Relaxed structures: Hf2WAl3

In Hf2WAl3, one Al atom in 12 was replaced by Si or Sn. All runs used one cell of 24 atoms, in which the atoms and the lattice relaxed.

Hf2WAl3 (R-3m), relaxed in r2SCAN+D3(BJ):
{"group": "R-3m", "cell": {"a": 5.234, "c": 13.045}, "sites": [["Al", "9d", 0, 0.5, 0.5], ["Hf", "6c", 0, 0, 0.3712], ["W", "3a", 0, 0, 0]]}

Hf2WAl3 (R-3m), relaxed in HISS+SOC:
{"group": "R-3m", "cell": {"a": 5.255, "c": 13.05}, "sites": [["Al", "9d", 0, 0.5, 0.5], ["Hf", "6c", 0, 0, 0.3714], ["W", "3a", 0, 0, 0]]}

Si substituting for Al in Hf2WAl3 (R-3m), 1 in 12, relaxed in r2SCAN:
{"group": "C2/m", "cell": {"a": 10.577, "b": 10.508, "c": 7.46, "beta": 91.07}, "sites": [["Al", "2a", 0, 0, 0], ["Al", "4f", 0.25, 0.25, 0.5], ["Al", "8j", 0.1236, 0.375, 0.2496], ["Al", "8j", 0.1253, 0.1248, 0.2494], ["Hf", "4i", 0.1193, 0.5, 0.6308], ["Hf", "4i", 0.1218, 0, 0.6298], ["Hf", "8j", 0.1287, 0.2498, 0.8715], ["Si", "2b", 0, 0.5, 0], ["W", "4h", 0, 0.2497, 0.5], ["W", "4i", 0.2466, 0.5, 0.9987]]}

Si substituting for Al in Hf2WAl3 (R-3m), 1 in 12, relaxed in PBEsol:
{"group": "C2/m", "cell": {"a": 10.529, "b": 10.468, "c": 7.431, "beta": 91.04}, "sites": [["Al", "2a", 0, 0, 0], ["Al", "4f", 0.25, 0.25, 0.5], ["Al", "8j", 0.1236, 0.3749, 0.2496], ["Al", "8j", 0.1253, 0.1248, 0.2495], ["Hf", "4i", 0.1186, 0.5, 0.6314], ["Hf", "4i", 0.1213, 0, 0.6305], ["Hf", "8j", 0.1292, 0.2499, 0.871], ["Si", "2b", 0, 0.5, 0], ["W", "4h", 0, 0.2496, 0.5], ["W", "4i", 0.2465, 0.5, 0.9985]]}

Si substituting for Al in Hf2WAl3 (R-3m), 1 in 12, relaxed in r2SCAN+D3(BJ):
{"group": "C2/m", "cell": {"a": 10.532, "b": 10.46, "c": 7.428, "beta": 91.09}, "sites": [["Al", "2a", 0, 0, 0], ["Al", "4f", 0.25, 0.25, 0.5], ["Al", "8j", 0.1236, 0.375, 0.2496], ["Al", "8j", 0.1253, 0.1248, 0.2495], ["Hf", "4i", 0.1195, 0.5, 0.6306], ["Hf", "4i", 0.122, 0, 0.6296], ["Hf", "8j", 0.1286, 0.2498, 0.8716], ["Si", "2b", 0, 0.5, 0], ["W", "4h", 0, 0.2497, 0.5], ["W", "4i", 0.2467, 0.5, 0.9988]]}

Si substituting for Al in Hf2WAl3 (R-3m), 1 in 12, relaxed in HSE06:
{"group": "C2/m", "cell": {"a": 10.576, "b": 10.531, "c": 7.467, "beta": 90.89}, "sites": [["Al", "2a", 0, 0, 0], ["Al", "4f", 0.25, 0.25, 0.5], ["Al", "8j", 0.1235, 0.375, 0.2498], ["Al", "8j", 0.1253, 0.1247, 0.2494], ["Hf", "4i", 0.1192, 0.5, 0.631], ["Hf", "4i", 0.1218, 0, 0.6298], ["Hf", "8j", 0.1286, 0.2498, 0.8717], ["Si", "2b", 0, 0.5, 0], ["W", "4h", 0, 0.2496, 0.5], ["W", "4i", 0.2468, 0.5, 0.9991]]}

Si substituting for Al in Hf2WAl3 (R-3m), 1 in 12, relaxed in HISS+SOC:
{"group": "C2/m", "cell": {"a": 10.547, "b": 10.5, "c": 7.447, "beta": 90.9}, "sites": [["Al", "2a", 0, 0, 0], ["Al", "4f", 0.25, 0.25, 0.5], ["Al", "8j", 0.1235, 0.375, 0.2498], ["Al", "8j", 0.1253, 0.1247, 0.2493], ["Hf", "4i", 0.1195, 0.5, 0.6308], ["Hf", "4i", 0.122, 0, 0.6295], ["Hf", "8j", 0.1284, 0.2498, 0.8719], ["Si", "2b", 0, 0.5, 0], ["W", "4h", 0, 0.2496, 0.5], ["W", "4i", 0.2468, 0.5, 0.9992]]}

Sn substituting for Al in Hf2WAl3 (R-3m), 1 in 12, relaxed in r2SCAN:
{"group": "C2/m", "cell": {"a": 10.712, "b": 10.532, "c": 7.519, "beta": 90.57}, "sites": [["Al", "2a", 0, 0, 0], ["Al", "4f", 0.25, 0.25, 0.5], ["Al", "8j", 0.1257, 0.1251, 0.2497], ["Al", "8j", 0.1299, 0.3745, 0.2581], ["Hf", "4i", 0.1201, 0.5, 0.6255], ["Hf", "4i", 0.1204, 0, 0.6289], ["Hf", "8j", 0.1303, 0.2471, 0.8701], ["Sn", "2b", 0, 0.5, 0], ["W", "4h", 0, 0.2497, 0.5], ["W", "4i", 0.2432, 0, 0.993]]}

Sn substituting for Al in Hf2WAl3 (R-3m), 1 in 12, relaxed in PBEsol:
{"group": "C2/m", "cell": {"a": 10.664, "b": 10.488, "c": 7.49, "beta": 90.5}, "sites": [["Al", "2a", 0, 0, 0], ["Al", "4f", 0.25, 0.25, 0.5], ["Al", "8j", 0.126, 0.125, 0.2497], ["Al", "8j", 0.1297, 0.3745, 0.2581], ["Hf", "4i", 0.1193, 0.5, 0.6258], ["Hf", "4i", 0.1198, 0, 0.6295], ["Hf", "8j", 0.1309, 0.2471, 0.8697], ["Sn", "2b", 0, 0.5, 0], ["W", "4h", 0, 0.2494, 0.5], ["W", "4i", 0.2428, 0, 0.9923]]}

Sn substituting for Al in Hf2WAl3 (R-3m), 1 in 12, relaxed in r2SCAN+D3(BJ):
{"group": "C2/m", "cell": {"a": 10.666, "b": 10.485, "c": 7.485, "beta": 90.58}, "sites": [["Al", "2a", 0, 0, 0], ["Al", "4f", 0.25, 0.25, 0.5], ["Al", "8j", 0.1257, 0.1251, 0.2497], ["Al", "8j", 0.1299, 0.3745, 0.258], ["Hf", "4i", 0.1204, 0.5, 0.6254], ["Hf", "4i", 0.1205, 0, 0.6287], ["Hf", "8j", 0.1301, 0.2473, 0.8703], ["Sn", "2b", 0, 0.5, 0], ["W", "4h", 0, 0.2497, 0.5], ["W", "4i", 0.2432, 0, 0.9933]]}

Sn substituting for Al in Hf2WAl3 (R-3m), 1 in 12, relaxed in HSE06:
{"group": "C2/m", "cell": {"a": 10.706, "b": 10.557, "c": 7.525, "beta": 90.39}, "sites": [["Al", "2a", 0, 0, 0], ["Al", "4f", 0.25, 0.25, 0.5], ["Al", "8j", 0.1259, 0.1252, 0.2496], ["Al", "8j", 0.1296, 0.3745, 0.2582], ["Hf", "4i", 0.1198, 0.5, 0.6257], ["Hf", "4i", 0.1206, 0, 0.6289], ["Hf", "8j", 0.1301, 0.247, 0.8703], ["Sn", "2b", 0, 0.5, 0], ["W", "4h", 0, 0.2495, 0.5], ["W", "4i", 0.2428, 0, 0.9924]]}

Sn substituting for Al in Hf2WAl3 (R-3m), 1 in 12, relaxed in HISS+SOC:
{"group": "C2/m", "cell": {"a": 10.677, "b": 10.526, "c": 7.503, "beta": 90.43}, "sites": [["Al", "2a", 0, 0, 0], ["Al", "4f", 0.25, 0.25, 0.5], ["Al", "8j", 0.1257, 0.1252, 0.2495], ["Al", "8j", 0.1296, 0.3746, 0.2581], ["Hf", "4i", 0.12, 0.5, 0.6258], ["Hf", "4i", 0.1208, 0, 0.6284], ["Hf", "8j", 0.1299, 0.2473, 0.8706], ["Sn", "2b", 0, 0.5, 0], ["W", "4h", 0, 0.2495, 0.5], ["W", "4i", 0.2435, 0, 0.9935]]}
